Computed properties of RuV2NbO8 (Cm)

The starting structure is that of NbO2 (C2/m), with 1/2 of the Nb replaced by V and 1/4 of the Nb replaced by Ru in one ordered arrangement.

Structure relaxed by PBEsol in the program VASP. Relaxed separately: the machine-learned potential PET-OMat-S.

Computing times, on virtual CPUs of a shared server
Method | k-points | One run
PBEsol (VASP) | 8×8×5 | 3.9 min on 16 CPUs
PET-OMat-S | n/a | under 1 s on 1 CPU
One run is the wall time to compute the 12-atom cell from scratch, at fixed geometry with those k-points, plus any analysis of its bands, orbitals and charges, which differs between methods.

The density of states is a broadened average over interpolated bands, and can be 20% or more from the value at the Fermi level itself. PBEsol often misses the gap of magnetic compounds like this one. The spins were started parallel, and another order may lie lower. The k-mesh alone can make changes of about 3% in the density of states, so its trend here is hardly resolved.

The crystal is monoclinic (Cm). Its primitive cell in fractional coordinates:
a, b, c = 6.356, 6.356, 6.405 Å; α, β, γ = 106.14°, 106.14°, 35.45°
O 0.9428 0.9428 0.1434
O 0.3719 0.3719 0.8065
O 0.8541 0.8541 0.5023
O 0.7424 0.7424 0.8454
O 0.2604 0.2604 0.1511
O 0.1458 0.1458 0.4934
O 0.6249 0.6249 0.1803
O 0.0498 0.0498 0.836
V 0.9053 0.9053 0.8097
V 0.1035 0.1035 0.2212
Nb 0.7954 0.7954 0.2107
Ru 0.2038 0.2038 0.8

Property | Method and value
Formation energy (eV/atom) | PBEsol gives −2.163
Spin moment per atom (μB) | PBEsol gives 0.08
Volume per atom (Å³) | PBEsol gives 11.96, PET-OMat-S gives 12.84
Bulk modulus (GPa) | PET-OMat-S gives 154
Density of states within 0.4 eV of E_F (states/eV per atom) | PBEsol gives 0.36

It has no band gap in PBEsol, and the states at the Fermi level are mainly V d and Ru d.

At 0 K, PET-OMat-S finds no imaginary vibration at the zone centre.